Relaxed structures from a DFT study of Se on O's site in HfO2 (Pca21)

They can include metastable forms and reference structures, such as a clean host or a free molecule. Learned potentials proposed many of the starting structures, and made any amorphous part.

A periodic cell (Hf64O127Se, charge +1, atomic moments summing to 0.8 μB), relaxed in r2SCAN:
192
Lattice="0 10.0601 10.1175 0 10.0601 -10.1175 -10.4923 10.0601 0" pbc="T T T"
O -1.211 10.231 -8.934
O -3.868 14.891 -8.861
O -6.465 15.29 -8.853
O -9.041 19.913 -8.907
O -7.161 17.956 -8.276
O -1.944 13.022 -8.232
Hf -0.154 8.893 -7.603
Hf -2.815 11.248 -7.583
Hf -5.427 13.926 -7.581
Hf -8.043 16.26 -7.578
O -1.388 10.273 -6.356
O -4.055 14.923 -6.321
O -6.669 15.268 -6.322
O -9.197 19.853 -6.326
O -0.692 7.902 -5.791
O -3.319 12.236 -5.766
O -5.947 12.921 -5.769
O -3.386 17.32 -5.805
O -5.963 17.917 -5.768
O -8.563 17.225 -5.743
O -8.479 22.229 -5.678
O -0.695 13.061 -5.639
Hf -2.431 8.903 -5.069
Hf -5.07 11.243 -5.053
Hf -7.702 13.917 -5.056
Hf -10.326 16.268 -5.054
Hf -10.288 21.347 -5.094
Hf -2.467 13.913 -5.006
Hf -5.083 16.254 -5.033
Hf -7.699 18.9 -5.008
O -1.208 5.223 -3.794
O -3.827 9.874 -3.802
O -6.446 10.25 -3.79
O -1.2 10.278 -3.826
O -9.087 14.89 -3.789
O -3.844 14.912 -3.774
O -6.467 15.276 -3.779
O -1.206 15.293 -3.756
O -9.09 19.938 -3.8
O -3.825 19.937 -3.789
O -6.451 20.302 -3.772
O -9.058 24.976 -3.769
O -1.909 7.901 -3.263
O -1.919 17.925 -3.279
O -4.549 12.235 -3.241
O -7.17 12.912 -3.249
O -1.949 12.942 -3.196
O -9.789 17.265 -3.237
O -4.543 17.267 -3.237
O -7.169 17.938 -3.214
O -9.789 22.296 -3.244
O -7.15 22.987 -3.224
Hf -8.02 11.216 -2.554
Hf -0.178 3.849 -2.537
Hf -2.78 6.216 -2.532
Hf -5.408 8.883 -2.527
Hf -0.17 8.915 -2.55
Hf -2.795 11.232 -2.527
Hf -5.435 13.91 -2.508
Hf -0.172 13.915 -2.515
Hf -8.053 16.248 -2.519
Hf -2.803 16.257 -2.509
Hf -5.417 18.944 -2.507
Hf -8.043 21.293 -2.533
O -1.401 5.205 -1.269
O -4.032 9.869 -1.266
O -6.654 10.248 -1.251
O -1.412 10.255 -1.283
O -9.292 14.887 -1.252
O -4.056 14.896 -1.254
O -9.28 19.934 -1.274
O -4.041 19.936 -1.26
O -6.661 20.315 -1.257
O -9.284 24.96 -1.256
O -6.685 15.264 -1.248
O -1.423 15.279 -1.247
O -0.755 2.807 -0.774
O -3.319 7.197 -0.714
O -5.941 7.869 -0.734
O -0.709 7.908 -0.721
O -8.615 12.206 -0.747
O -3.342 12.23 -0.707
O -5.988 12.91 -0.701
O -0.708 12.921 -0.706
O -3.344 17.247 -0.709
O -8.581 17.266 -0.708
O -5.955 17.944 -0.704
O -0.708 17.943 -0.736
O -8.569 22.293 -0.719
O -3.327 22.291 -0.708
O -5.942 22.984 -0.707
O -8.554 27.292 -0.689
Hf -10.36 11.117 -0.242
Hf -2.463 3.863 -0.011
Hf -5.078 6.176 -0.024
Hf -7.673 8.849 -0.001
Hf -2.451 8.899 0
Hf -5.065 11.234 0
Hf -7.735 13.892 0.011
Hf -2.455 13.918 0.011
Hf -5.095 16.248 0.018
Hf -10.312 16.302 -0.03
Hf -2.47 18.921 0.003
Hf -7.695 18.959 -0.002
Hf -10.315 21.3 -0.003
Hf -5.08 21.295 0.007
Hf -7.702 23.971 0.013
Hf -10.324 26.319 0.007
O -1.321 5.38 1.234
O -1.205 10.267 1.247
O -3.822 9.881 1.264
O -6.4 10.204 1.294
O -9.124 14.946 1.288
O -3.844 14.903 1.269
O -6.485 15.239 1.275
O -1.213 15.284 1.27
O -9.08 19.929 1.256
O -3.832 19.933 1.266
O -6.455 20.308 1.267
O -9.082 24.961 1.271
O -4.567 7.201 1.77
O -4.573 12.235 1.818
O -7.264 12.848 1.823
O -1.929 12.929 1.819
O -9.825 17.25 1.849
O -4.551 17.261 1.811
O -7.169 17.954 1.812
O -1.916 17.953 1.809
O -9.785 22.296 1.81
O -4.534 22.294 1.822
O -7.16 22.979 1.813
O -9.786 27.324 1.82
O -1.953 7.949 1.855
Se -10.063 12.178 2.036
Hf -2.888 6.272 2.519
Hf -0.178 8.912 2.531
Hf -2.796 11.245 2.527
Hf -0.172 13.92 2.533
Hf -2.799 16.268 2.533
Hf -5.411 18.953 2.533
Hf -8.044 21.295 2.531
Hf -0.296 4.336 2.642
Hf -5.373 8.851 2.564
Hf -7.852 11.05 2.596
Hf -5.435 13.914 2.551
Hf -8.029 16.298 2.557
O -4.018 9.888 3.798
O -1.41 10.273 3.776
O -4.055 14.908 3.787
O -6.679 15.267 3.803
O -1.422 15.287 3.793
O -9.279 19.95 3.773
O -4.021 19.951 3.782
O -6.648 20.318 3.792
O -9.294 24.961 3.797
O -1.501 5.377 3.876
O -6.574 10.193 3.861
O -9.299 14.996 3.854
O -3.328 12.241 4.343
O -5.943 12.907 4.34
O -0.701 12.93 4.344
O -3.322 17.273 4.34
O -5.941 17.949 4.332
O -8.572 22.296 4.342
O -0.686 7.942 4.382
O -8.568 17.3 4.358
Hf -2.454 8.909 5.043
Hf -10.32 21.299 5.048
Hf -5.051 11.237 5.088
Hf -7.692 13.906 5.098
Hf -2.449 13.926 5.055
Hf -5.066 16.272 5.067
Hf -7.681 18.964 5.058
Hf -10.314 16.343 5.159
O -1.219 10.256 6.297
O -3.822 14.91 6.319
O -6.437 15.276 6.33
O -9.078 19.933 6.284
O -1.921 12.92 6.849
O -4.536 12.236 6.879
O -9.76 17.262 6.913
O -4.529 17.262 6.874
O -7.155 17.948 6.87
O -9.796 22.263 6.888
Hf -0.201 8.864 7.537
Hf -2.806 11.25 7.579
Hf -5.411 13.917 7.597
Hf -8.011 16.257 7.613
O -1.433 10.199 8.785
O -4.016 14.893 8.844
O -9.251 19.846 8.767
O -6.645 15.267 8.856

A periodic cell (Hf64O127Se, charge +3, atomic moments summing to 0.8 μB), relaxed in r2SCAN:
192
Lattice="0 10.0601 10.1175 0 10.0601 -10.1175 -10.4923 10.0601 0" pbc="T T T"
O -1.215 10.266 -8.891
O -3.83 14.861 -8.861
O -6.451 15.298 -8.85
O -7.184 17.993 -8.271
O -1.706 12.82 -8.173
Se -0.081 11.935 -8.115
Hf -5.423 13.932 -7.581
Hf -8.028 16.267 -7.58
Hf -0.176 8.834 -7.523
Hf -2.947 11.123 -7.503
O -1.451 10.225 -6.305
O -4.024 14.909 -6.325
O -6.651 15.278 -6.329
O -9.223 19.901 -6.327
O -0.699 7.879 -5.779
O -3.333 12.231 -5.759
O -5.945 12.926 -5.779
O -8.575 17.244 -5.764
O -3.365 17.304 -5.81
O -5.958 17.922 -5.767
O -8.577 22.314 -5.835
O -0.675 13.065 -5.696
Hf -7.693 13.924 -5.064
Hf -10.31 21.328 -5.059
Hf -2.457 8.873 -5.014
Hf -5.096 11.259 -5.018
Hf -2.459 13.913 -5.008
Hf -10.314 16.245 -5.048
Hf -5.072 16.257 -5.04
Hf -7.693 18.898 -5.008
O -1.212 5.229 -3.799
O -3.829 9.882 -3.787
O -6.446 10.247 -3.778
O -1.193 10.264 -3.8
O -9.087 14.882 -3.786
O -3.838 14.903 -3.784
O -6.464 15.28 -3.786
O -1.203 15.285 -3.774
O -3.826 19.932 -3.789
O -9.081 19.954 -3.807
O -6.446 20.301 -3.778
O -9.05 24.984 -3.755
O -7.159 12.909 -3.267
O -1.91 17.919 -3.279
O -9.765 22.313 -3.28
O -7.142 22.97 -3.259
O -1.903 7.899 -3.243
O -4.546 12.239 -3.229
O -1.924 12.925 -3.232
O -9.78 17.267 -3.246
O -4.535 17.264 -3.245
O -7.168 17.943 -3.215
Hf -7.993 11.214 -2.574
Hf -0.171 3.863 -2.549
Hf -2.791 6.221 -2.546
Hf -5.408 8.886 -2.512
Hf -0.158 8.906 -2.53
Hf -2.789 11.236 -2.512
Hf -5.429 13.921 -2.509
Hf -0.158 13.922 -2.516
Hf -2.797 16.246 -2.525
Hf -8.051 16.255 -2.514
Hf -5.412 18.941 -2.513
Hf -8.03 21.291 -2.524
O -1.406 5.229 -1.283
O -4.029 9.869 -1.258
O -1.405 10.25 -1.272
O -4.046 14.903 -1.261
O -6.674 15.275 -1.255
O -1.411 15.284 -1.259
O -9.27 19.937 -1.274
O -4.028 19.937 -1.26
O -6.645 20.319 -1.259
O -6.652 10.261 -1.24
O -9.294 14.9 -1.243
O -9.274 24.965 -1.25
O -0.759 2.851 -0.768
O -8.613 12.232 -0.769
O -3.329 7.197 -0.716
O -5.96 7.887 -0.709
O -0.703 7.897 -0.714
O -3.334 12.237 -0.706
O -5.983 12.918 -0.703
O -0.702 12.919 -0.721
O -3.343 17.25 -0.722
O -8.583 17.26 -0.693
O -5.951 17.947 -0.704
O -0.714 17.953 -0.735
O -8.566 22.3 -0.728
O -3.315 22.295 -0.71
O -5.939 22.98 -0.715
O -8.544 27.307 -0.675
Hf -10.32 11.161 -0.376
Hf -2.481 3.91 -0.087
Hf -5.077 6.192 -0.021
Hf -7.673 8.88 0.021
Hf -2.446 8.899 0.002
Hf -5.06 11.239 0.004
Hf -7.718 13.909 -0.002
Hf -2.444 13.921 0.008
Hf -5.096 16.245 0.012
Hf -10.318 16.294 -0.009
Hf -2.481 18.89 -0.03
Hf -7.694 18.966 -0.011
Hf -10.314 21.302 0.005
Hf -5.075 21.293 -0.002
Hf -7.698 23.972 0.02
Hf -10.313 26.325 -0.004
O -9.065 10.132 1.228
O -1.3 5.259 1.25
O -3.816 9.875 1.271
O -6.396 10.223 1.304
O -1.201 10.258 1.254
O -9.123 14.879 1.321
O -3.841 14.9 1.261
O -6.486 15.252 1.271
O -1.205 15.302 1.268
O -9.08 19.92 1.259
O -3.857 19.888 1.268
O -6.455 20.32 1.269
O -9.074 24.982 1.275
O -4.566 7.186 1.78
O -1.929 7.914 1.831
O -4.571 12.237 1.819
O -7.29 12.872 1.797
O -1.918 12.932 1.813
O -4.554 17.248 1.813
O -7.179 17.959 1.804
O -1.923 17.978 1.804
O -9.773 22.306 1.803
O -4.469 22.315 1.812
O -7.139 22.978 1.814
O -9.765 27.378 1.791
O -9.828 17.206 1.865
Hf -2.867 6.261 2.514
Hf -0.17 8.907 2.533
Hf -2.79 11.248 2.527
Hf -5.43 13.916 2.541
Hf -0.17 13.923 2.532
Hf -2.804 16.261 2.529
Hf -5.449 18.923 2.529
Hf -8.047 21.296 2.537
Hf -5.371 8.857 2.558
Hf -7.827 11.136 2.641
Hf -8.013 16.303 2.558
Hf -0.198 4.328 2.707
O -1.444 5.38 3.846
O -4.021 9.885 3.799
O -1.411 10.267 3.773
O -4.054 14.903 3.78
O -6.668 15.264 3.805
O -1.417 15.287 3.789
O -4.077 19.93 3.809
O -9.286 19.957 3.773
O -6.663 20.318 3.802
O -9.279 24.968 3.792
O -6.584 10.199 3.854
O -9.252 15.022 3.892
O -3.33 12.242 4.343
O -5.981 12.877 4.306
O -0.696 12.935 4.35
O -3.323 17.266 4.34
O -5.956 17.935 4.323
O -0.682 7.951 4.389
O -8.568 17.314 4.35
O -8.573 22.3 4.358
Hf -2.457 8.909 5.041
Hf -10.325 21.297 5.048
Hf -5.045 11.235 5.086
Hf -7.688 13.922 5.098
Hf -2.449 13.924 5.052
Hf -5.069 16.267 5.062
Hf -7.684 18.965 5.062
Hf -10.302 16.372 5.176
O -1.225 10.256 6.296
O -3.828 14.91 6.314
O -6.437 15.274 6.327
O -9.079 19.937 6.283
O -4.533 12.238 6.873
O -1.919 12.931 6.858
O -9.751 17.265 6.926
O -4.528 17.273 6.869
O -7.148 17.95 6.874
O -9.813 22.236 6.941
Hf -0.202 8.862 7.527
Hf -2.808 11.252 7.567
Hf -5.415 13.913 7.589
Hf -7.998 16.267 7.628
O -1.421 10.206 8.784
O -4.007 14.89 8.838
O -9.218 19.817 8.765
O -6.632 15.269 8.86

A periodic cell (Hf32O63Se, charge +4), relaxed in HSE06:
96
Lattice="10.4923 0 0 5.2462 -10.0601 0 5.2462 0 -10.1175" pbc="T T T"
Hf 8.015 -1.174 -10.086
O 9.045 -4.585 -9.052
O 11.92 -5.187 -8.967
O 19.767 -9.781 -8.863
O 17.11 -5.244 -8.859
O 14.522 -4.852 -8.87
O 11.88 -9.953 -8.85
O 14.606 -9.899 -8.835
O 11.89 -0.27 -8.839
O 13.75 -7.252 -8.361
O 5.911 -2.772 -8.375
O 16.536 -7.871 -8.346
O 13.789 -2.115 -8.305
O 11.048 -3.11 -8.2
O 8.483 -2.037 -8.193
O 8.924 -7.154 -8.02
Hf 10.299 -5.338 -7.725
Hf 18.122 -8.957 -7.558
Hf 15.553 -6.218 -7.606
Hf 7.541 -3.761 -7.607
Hf 13.039 -3.825 -7.585
Hf 10.363 -1.256 -7.566
Hf 5.06 -1.114 -7.564
Hf 13.203 -9.016 -7.547
Se 10.566 -7.721 -7.213
O 9.086 -9.887 -6.276
O 14.428 -9.932 -6.29
O 6.413 -5.212 -6.349
O 11.729 -5.121 -6.306
O 14.328 -4.868 -6.34
O 9.03 -4.714 -6.324
O 6.562 -0.273 -6.308
O 11.735 -0.179 -6.332
O 12.28 -7.863 -5.97
O 14.951 -7.288 -5.851
O 7.154 -7.867 -5.799
O 12.432 -2.833 -5.796
O 4.55 -2.169 -5.811
O 7.135 -2.896 -5.736
O 9.833 -2.165 -5.732
O 9.877 -7.273 -5.64
Hf 7.977 -6.168 -5.076
Hf 13.286 -6.199 -5.069
Hf 15.929 -8.897 -5.022
Hf 5.385 -3.851 -5.039
Hf 10.697 -3.814 -4.973
Hf 8.082 -1.248 -5.048
Hf 13.288 -1.202 -5.028
Hf 10.711 -9.124 -4.909
O 14.519 -9.891 -3.797
O 6.646 -5.253 -3.834
O 11.903 -5.247 -3.797
O 9.275 -4.879 -3.83
O 14.512 -4.891 -3.836
O 6.678 -0.271 -3.758
O 11.919 -0.194 -3.793
O 9.292 -9.934 -3.729
O 11.243 -7.944 -3.272
O 8.587 -7.227 -3.313
O 13.835 -7.233 -3.296
O 3.366 -2.214 -3.257
O 8.608 -2.215 -3.257
O 5.952 -7.933 -3.213
O 5.937 -2.928 -3.182
O 11.235 -2.879 -3.223
Hf 5.087 -6.23 -2.552
Hf 10.329 -6.242 -2.573
Hf 7.729 -3.897 -2.564
Hf 10.33 -1.2 -2.559
Hf 7.73 -8.893 -2.515
Hf 12.968 -8.893 -2.526
Hf 12.968 -3.871 -2.542
Hf 5.081 -1.228 -2.464
O 14.363 -9.884 -1.298
O 11.743 -5.25 -1.289
O 6.506 -5.244 -1.335
O 3.881 -4.862 -1.343
O 9.13 -4.849 -1.302
O 1.231 -0.247 -1.282
O 6.486 -0.19 -1.256
O 9.076 -9.883 -1.226
O 9.788 -7.235 -0.774
O 7.107 -7.898 -0.711
O 12.452 -7.901 -0.703
O 4.533 -7.175 -0.657
O 1.939 -2.884 -0.708
O 7.163 -2.85 -0.728
O 9.784 -2.162 -0.729
O 4.521 -2.137 -0.662
Hf 5.365 -8.966 -0.185
Hf 5.448 -3.833 -0.179
Hf 8.069 -6.227 -0.059
Hf 13.232 -6.136 -0.089
Hf 10.687 -8.902 -0.019
Hf 10.653 -3.862 -0.048
Hf 8.05 -1.173 -0.017

A periodic cell (Hf32O63Se, charge +3, net moment 1 μB), relaxed in HSE06:
96
Lattice="10.4923 0 0 5.2462 -10.0601 0 5.2462 0 -10.1175" pbc="T T T"
Hf 8.07 -1.177 -10.107
O 11.901 -9.989 -8.886
O 19.767 -9.831 -8.892
O 9.184 -4.795 -8.863
O 11.894 -0.254 -8.851
O 14.591 -9.891 -8.826
O 11.875 -5.261 -8.814
O 17.137 -5.255 -8.847
O 14.513 -4.839 -8.85
O 16.501 -7.869 -8.318
O 13.753 -7.238 -8.326
O 11.155 -2.966 -8.256
O 5.936 -2.819 -8.348
O 8.53 -2.105 -8.25
O 13.813 -2.12 -8.318
O 8.809 -7.305 -8.174
Se 10.387 -8.198 -8.124
Hf 15.554 -6.193 -7.58
Hf 7.619 -3.81 -7.605
Hf 12.998 -3.82 -7.572
Hf 10.342 -1.246 -7.565
Hf 13.161 -8.974 -7.495
Hf 18.035 -8.992 -7.508
Hf 5.081 -1.193 -7.538
Hf 10.314 -5.738 -7.422
O 9.064 -9.879 -6.312
O 14.395 -9.914 -6.282
O 6.46 -5.225 -6.333
O 14.341 -4.851 -6.318
O 9.06 -4.683 -6.282
O 6.52 -0.21 -6.337
O 11.687 -0.187 -6.314
O 11.761 -5.102 -6.241
O 12.409 -7.865 -5.853
O 15.019 -7.237 -5.814
O 7.135 -2.861 -5.788
O 12.425 -2.807 -5.782
O 4.55 -2.183 -5.805
O 7.162 -7.891 -5.747
O 9.833 -7.044 -5.717
O 9.812 -2.143 -5.716
Hf 10.681 -8.845 -5.086
Hf 15.905 -8.883 -4.997
Hf 8.044 -6.196 -5.034
Hf 13.3 -6.201 -5.032
Hf 5.423 -3.868 -5.04
Hf 8.024 -1.209 -5.034
Hf 13.31 -1.176 -5.025
Hf 10.695 -3.777 -4.946
O 9.311 -9.856 -3.799
O 14.504 -9.882 -3.801
O 6.649 -5.242 -3.786
O 11.927 -5.209 -3.76
O 9.28 -4.832 -3.777
O 14.534 -4.845 -3.787
O 6.644 -0.177 -3.813
O 11.912 -0.191 -3.82
O 11.218 -7.875 -3.287
O 8.579 -7.196 -3.257
O 13.847 -7.217 -3.281
O 8.582 -2.203 -3.251
O 5.937 -7.956 -3.157
O 5.969 -2.867 -3.242
O 11.245 -2.866 -3.195
O 3.36 -2.166 -3.244
Hf 7.776 -8.912 -2.568
Hf 12.931 -8.882 -2.56
Hf 10.308 -1.206 -2.579
Hf 5.087 -6.206 -2.531
Hf 10.331 -6.202 -2.539
Hf 7.704 -3.889 -2.527
Hf 12.991 -3.85 -2.506
Hf 5.102 -1.17 -2.532
O 9.116 -9.866 -1.251
O 14.337 -9.913 -1.333
O 11.739 -5.239 -1.263
O 3.868 -4.85 -1.266
O 9.106 -4.842 -1.261
O 1.303 -0.313 -1.348
O 6.489 -0.196 -1.271
O 6.476 -5.237 -1.25
O 7.155 -7.898 -0.76
O 4.494 -7.21 -0.756
O 12.425 -7.895 -0.718
O 9.79 -7.209 -0.724
O 1.956 -2.898 -0.662
O 7.155 -2.885 -0.702
O 4.546 -2.168 -0.696
O 9.79 -2.168 -0.735
Hf 5.439 -8.956 -0.381
Hf 13.251 -6.163 -0.07
Hf 10.68 -8.897 -0.016
Hf 8.052 -6.214 -0.012
Hf 5.42 -3.869 -0.017
Hf 10.66 -3.862 -0.027
Hf 8.025 -1.216 -0.046

A periodic cell (Hf32O63Se, charge +2), relaxed in HSE06:
96
Lattice="10.4923 0 0 5.2462 -10.0601 0 5.2462 0 -10.1175" pbc="T T T"
Hf 18.533 -6.203 -10.116
Hf 15.891 -3.89 -10.105
O 19.797 -9.816 -8.911
O 11.86 -5.138 -8.869
O 9.161 -4.636 -8.865
O 6.643 -0.25 -8.918
O 11.935 -0.169 -8.858
O 14.59 -9.888 -8.831
O 17.152 -5.215 -8.823
O 14.491 -5.037 -8.828
O 13.1 -7.432 -8.402
O 16.399 -7.855 -8.318
O 8.677 -7.121 -8.27
O 5.88 -2.89 -8.284
O 11.181 -2.886 -8.284
O 13.816 -2.173 -8.332
Se 11.276 -7.744 -8.249
O 8.531 -2.038 -8.189
Hf 18.202 -8.844 -7.606
Hf 12.972 -3.853 -7.567
Hf 7.616 -3.737 -7.576
Hf 5.054 -1.149 -7.625
Hf 13.1 -9.284 -7.465
Hf 15.688 -6.134 -7.505
Hf 10.137 -5.731 -7.464
Hf 10.418 -1.208 -7.549
O 9.138 -9.812 -6.374
O 6.459 -5.172 -6.29
O 11.709 -5.163 -6.289
O 14.337 -4.853 -6.312
O 6.511 -0.291 -6.326
O 11.783 -0.155 -6.348
O 14.458 -9.969 -6.231
O 8.993 -4.684 -6.216
O 15.005 -7.25 -5.882
O 7.164 -7.844 -5.816
O 12.428 -2.833 -5.781
O 4.538 -2.151 -5.813
O 12.503 -8.008 -5.684
O 9.803 -7.083 -5.719
O 7.138 -2.854 -5.724
O 9.845 -2.17 -5.706
Hf 15.943 -8.893 -5.052
Hf 10.69 -8.828 -5.087
Hf 13.326 -1.152 -5.079
Hf 8.041 -6.205 -4.991
Hf 13.289 -6.241 -5.049
Hf 5.389 -3.816 -5.014
Hf 10.71 -3.817 -4.951
Hf 8.062 -1.234 -4.979
O 9.296 -9.858 -3.828
O 14.536 -9.877 -3.782
O 6.65 -5.211 -3.78
O 11.935 -5.234 -3.76
O 14.531 -4.862 -3.783
O 6.652 -0.192 -3.8
O 11.91 -0.203 -3.838
O 9.302 -4.846 -3.743
O 5.972 -7.901 -3.294
O 13.845 -7.216 -3.281
O 3.351 -2.176 -3.26
O 11.189 -7.896 -3.239
O 8.576 -7.187 -3.219
O 5.961 -2.854 -3.222
O 11.244 -2.889 -3.188
O 8.599 -2.204 -3.229
Hf 7.734 -8.911 -2.573
Hf 12.939 -8.885 -2.563
Hf 10.334 -1.21 -2.564
Hf 5.077 -6.235 -2.541
Hf 10.34 -6.211 -2.5
Hf 7.702 -3.876 -2.526
Hf 12.993 -3.87 -2.498
Hf 5.088 -1.148 -2.543
O 1.272 -0.277 -1.354
O 9.1 -9.864 -1.269
O 14.316 -9.931 -1.33
O 6.47 -5.237 -1.274
O 6.476 -0.193 -1.274
O 11.716 -5.235 -1.237
O 3.873 -4.872 -1.249
O 9.086 -4.827 -1.243
O 7.095 -7.91 -0.837
O 4.488 -7.264 -0.795
O 12.401 -7.883 -0.719
O 9.725 -7.208 -0.672
O 1.941 -2.91 -0.652
O 7.165 -2.869 -0.721
O 4.549 -2.157 -0.714
O 9.811 -2.171 -0.707
Hf 5.375 -9.018 -0.265
Hf 7.96 -6.197 -0.093
Hf 10.678 -8.888 -0.017
Hf 5.43 -3.836 -0.031
Hf 2.817 -1.2 -0.021
Hf 8.033 -1.186 -0.018

A periodic cell (Hf32O63Se, charge +1, net moment 1 μB), relaxed in HSE06:
96
Lattice="10.4923 0 0 5.2462 -10.0601 0 5.2462 0 -10.1175" pbc="T T T"
Hf 13.263 -6.241 -10.11
O 14.588 -9.914 -8.851
O 19.761 -9.878 -8.94
O 17.096 -5.236 -8.85
O 9.156 -4.679 -8.883
O 6.683 -0.196 -8.915
O 11.914 -0.207 -8.864
O 11.857 -5.205 -8.834
O 14.488 -4.873 -8.842
O 16.434 -7.897 -8.305
O 13.728 -7.27 -8.29
O 11.17 -2.92 -8.279
O 5.901 -2.849 -8.324
O 13.811 -2.153 -8.313
O 8.563 -7.101 -8.224
O 8.547 -2.105 -8.228
Se 10.889 -7.957 -8.061
Hf 18.17 -8.877 -7.594
Hf 15.55 -6.208 -7.571
Hf 7.588 -3.789 -7.595
Hf 12.976 -3.836 -7.571
Hf 10.381 -1.218 -7.565
Hf 5.086 -1.135 -7.612
Hf 13.144 -9.074 -7.538
Hf 10.2 -5.719 -7.479
O 9.124 -9.835 -6.361
O 14.435 -9.916 -6.286
O 6.427 -5.212 -6.326
O 11.707 -5.135 -6.269
O 14.315 -4.854 -6.313
O 6.549 -0.261 -6.341
O 11.76 -0.172 -6.349
O 8.997 -4.683 -6.243
O 7.189 -7.892 -5.766
O 15.055 -7.208 -5.772
O 7.133 -2.864 -5.754
O 12.42 -2.822 -5.772
O 4.549 -2.161 -5.813
O 12.514 -7.965 -5.689
O 9.83 -2.146 -5.717
O 9.814 -7.043 -5.641
Hf 10.699 -8.828 -5.114
Hf 13.325 -1.153 -5.077
Hf 15.941 -8.892 -5.043
Hf 8.027 -6.202 -5.022
Hf 13.293 -6.221 -5.03
Hf 5.4 -3.85 -5.042
Hf 10.688 -3.803 -4.954
Hf 8.039 -1.204 -5.04
O 14.513 -9.873 -3.81
O 9.293 -9.845 -3.826
O 6.64 -5.226 -3.78
O 11.922 -5.221 -3.765
O 14.528 -4.85 -3.781
O 9.279 -4.829 -3.752
O 6.639 -0.194 -3.815
O 11.908 -0.203 -3.833
O 3.342 -2.169 -3.26
O 8.575 -2.2 -3.251
O 5.948 -7.935 -3.216
O 11.186 -7.898 -3.246
O 8.543 -7.179 -3.203
O 13.826 -7.201 -3.241
O 5.954 -2.869 -3.231
O 11.231 -2.879 -3.193
Hf 7.736 -8.912 -2.556
Hf 12.925 -8.888 -2.57
Hf 5.084 -1.161 -2.555
Hf 10.308 -1.201 -2.579
Hf 5.076 -6.226 -2.524
Hf 10.316 -6.213 -2.522
Hf 7.698 -3.885 -2.52
Hf 12.983 -3.868 -2.503
O 1.264 -0.286 -1.35
O 9.102 -9.876 -1.268
O 14.323 -9.915 -1.341
O 6.47 -5.256 -1.253
O 11.714 -5.243 -1.258
O 3.862 -4.873 -1.257
O 6.476 -0.203 -1.282
O 9.079 -4.859 -1.241
O 7.138 -7.937 -0.73
O 12.414 -7.906 -0.712
O 4.504 -7.247 -0.749
O 9.772 -7.211 -0.698
O 1.942 -2.911 -0.67
O 7.166 -2.888 -0.707
O 4.555 -2.177 -0.727
O 9.794 -2.176 -0.738
Hf 5.387 -9.005 -0.246
Hf 10.679 -8.901 -0.017
Hf 13.267 -6.207 0
Hf 5.43 -3.857 -0.037
Hf 10.639 -3.885 -0.014
Hf 2.815 -1.209 -0.007
Hf 8.036 -1.191 -0.021

A periodic cell (Hf32O63Se), relaxed in HSE06:
96
Lattice="10.4923 0 0 5.2462 -10.0601 0 5.2462 0 -10.1175" pbc="T T T"
Hf 13.266 -6.242 -10.104
Hf 18.503 -6.203 -10.105
O 19.72 -9.918 -8.966
O 14.588 -9.917 -8.869
O 17.078 -5.203 -8.866
O 9.175 -4.689 -8.88
O 6.693 -0.227 -8.923
O 11.911 -0.197 -8.87
O 11.855 -5.215 -8.839
O 14.486 -4.856 -8.847
O 16.43 -7.913 -8.304
O 13.829 -7.245 -8.305
O 11.186 -2.903 -8.299
O 5.91 -2.839 -8.315
O 13.817 -2.168 -8.317
O 8.442 -7.026 -8.231
O 8.563 -2.115 -8.242
Se 10.933 -8.046 -7.955
Hf 13.172 -9.02 -7.569
Hf 18.206 -8.85 -7.613
Hf 15.569 -6.202 -7.586
Hf 7.606 -3.793 -7.598
Hf 12.972 -3.845 -7.582
Hf 10.391 -1.208 -7.575
Hf 5.094 -1.107 -7.619
Hf 10.195 -5.821 -7.502
O 9.106 -9.862 -6.356
O 11.767 -0.172 -6.356
O 14.45 -9.909 -6.293
O 6.443 -5.209 -6.325
O 11.703 -5.159 -6.287
O 14.324 -4.852 -6.319
O 9.021 -4.708 -6.263
O 6.579 -0.286 -6.34
O 7.2 -7.896 -5.764
O 15.071 -7.198 -5.771
O 12.422 -2.836 -5.778
O 4.557 -2.158 -5.806
O 7.155 -2.877 -5.746
O 9.833 -2.152 -5.732
O 12.553 -7.985 -5.625
O 9.809 -7.032 -5.591
Hf 15.948 -8.894 -5.057
Hf 10.707 -8.833 -5.147
Hf 8.047 -1.193 -5.055
Hf 13.319 -1.155 -5.085
Hf 8.023 -6.194 -5.022
Hf 13.301 -6.218 -5.032
Hf 5.405 -3.846 -5.049
Hf 10.685 -3.82 -4.981
O 14.514 -9.868 -3.816
O 9.289 -9.839 -3.836
O 6.636 -5.221 -3.778
O 11.919 -5.22 -3.775
O 9.275 -4.819 -3.757
O 14.529 -4.845 -3.784
O 6.635 -0.198 -3.821
O 11.905 -0.2 -3.834
O 3.336 -2.165 -3.258
O 5.943 -7.926 -3.223
O 11.178 -7.903 -3.24
O 8.527 -7.166 -3.187
O 13.825 -7.185 -3.22
O 5.949 -2.866 -3.233
O 11.223 -2.874 -3.21
O 8.57 -2.187 -3.247
Hf 7.726 -8.907 -2.554
Hf 12.923 -8.887 -2.581
Hf 5.08 -1.153 -2.567
Hf 10.309 -1.188 -2.575
Hf 5.075 -6.221 -2.516
Hf 10.311 -6.215 -2.53
Hf 7.697 -3.878 -2.521
Hf 12.973 -3.866 -2.51
O 9.101 -9.874 -1.279
O 14.323 -9.899 -1.341
O 6.467 -5.253 -1.255
O 11.701 -5.23 -1.267
O 3.856 -4.863 -1.26
O 1.254 -0.266 -1.344
O 6.474 -0.201 -1.29
O 9.073 -4.858 -1.243
O 7.146 -7.934 -0.724
O 12.417 -7.904 -0.718
O 4.517 -7.229 -0.716
O 9.78 -7.207 -0.707
O 1.937 -2.903 -0.683
O 7.167 -2.896 -0.712
O 4.559 -2.176 -0.736
O 9.79 -2.169 -0.747
Hf 5.384 -8.989 -0.192
Hf 10.685 -8.896 -0.02
Hf 5.427 -3.859 -0.035
Hf 10.632 -3.873 -0.013
Hf 2.815 -1.206 -0.017
Hf 8.03 -1.186 -0.025
